BaRh3Zn2 (P6/mmm)

BaRh3Zn2 was derived from SrRh3Zn2 (P6/mmm) by replacing Sr by Ba.

Method
r2SCAN: meta-GGA DFT (our DFT code), gave the structure
HSE06: hybrid DFT (our DFT code), relaxed for itself
PBEsol: plane-wave DFT (GPAW), relaxed for itself
PET-OMat-S: machine-learned potential, relaxed for itself

Computing times, on virtual CPUs of a shared AMD EPYC server
Method | k-points | One run
r2SCAN (our DFT code) | 7×7×9 | 37 s on 1 CPU
r2SCAN (VASP) | 7×7×9 | not given
PBEsol (GPAW) | 7×7×9 | not given
OFR2 (VASP) | 7×7×9 | not given
r2SCAN+SOC (our DFT code) | 7×7×9 | 81 s on 2 CPUs
HSE06 (our DFT code) | 6×6×7 | 64 s on 4 CPUs
PET-OMat-S | n/a | under 1 s on 1 CPU
PBEsol+DMFT (w2dynamics) | 12×10×10 | not given
One run is the wall time to compute the 6-atom cell from scratch, at fixed geometry with those k-points, plus any analysis of its bands, orbitals and charges, which differs between methods. DMFT's k-points and times are for primitive cells, which can have fewer atoms, and one run covers its bands and all the iterations of its loop.

HSE06 tends to make a metal's bands too wide and its moments too large, so a GGA is often nearer to measurement. The density of states is a broadened average over interpolated bands, and can be 20% or more from the value at the Fermi level itself. A review of the runs doubts the density of states, as the average over energy may be far from the value at the Fermi level itself, and can even change the other way.

Structure
The crystal is hexagonal (P6/mmm). Its primitive cell in POSCAR format:
BaRh3Zn2
1.0
5.624 0 0
-2.812 4.8705 0
0 0 3.9561
Zn Ba Rh
2 1 3
Direct
0.3333 0.6667 0
0.6667 0.3333 0
0 0 0
0.5 0 0.5
0.5 0.5 0.5
0 0.5 0.5

Properties
Property | r2SCAN | HSE06 | PBEsol | PET-OMat-S
Formation energy (eV/atom) | −0.348 | −0.400 | −0.267 | −0.287
Volume per atom (Å³) | 18.06 | 18.14 | 17.77 | 18.67
Bulk modulus (GPa) | n/a | 113 | n/a | 104
Density of states at E_F (states/eV per atom) | 0.97 | 0.39 | 1.15 | n/a
Shear modulus (GPa) | n/a | 48 | n/a | 46
Debye temperature from elasticity (K) | n/a | 297 | n/a | 290
Highest phonon at Γ (cm⁻¹) | n/a | 261 | n/a | 247

It has no band gap in r2SCAN, and the states at the Fermi level are mainly Rh d. It has none in HSE06 either. Dynamical mean-field theory (PBEsol+DMFT in w2dynamics; U = 4.5 eV and J = 0.67 eV on Rh d) describes the paramagnet at 600 K. Such results depend on U and J. The paramagnet is a Fermi liquid. It has a mass enhancement of 1.3 and no large unscreened d moment.

Stability
At 0 K, local-orbital vdW-DF-C09 in the program SIESTA finds no imaginary vibration at the zone centre.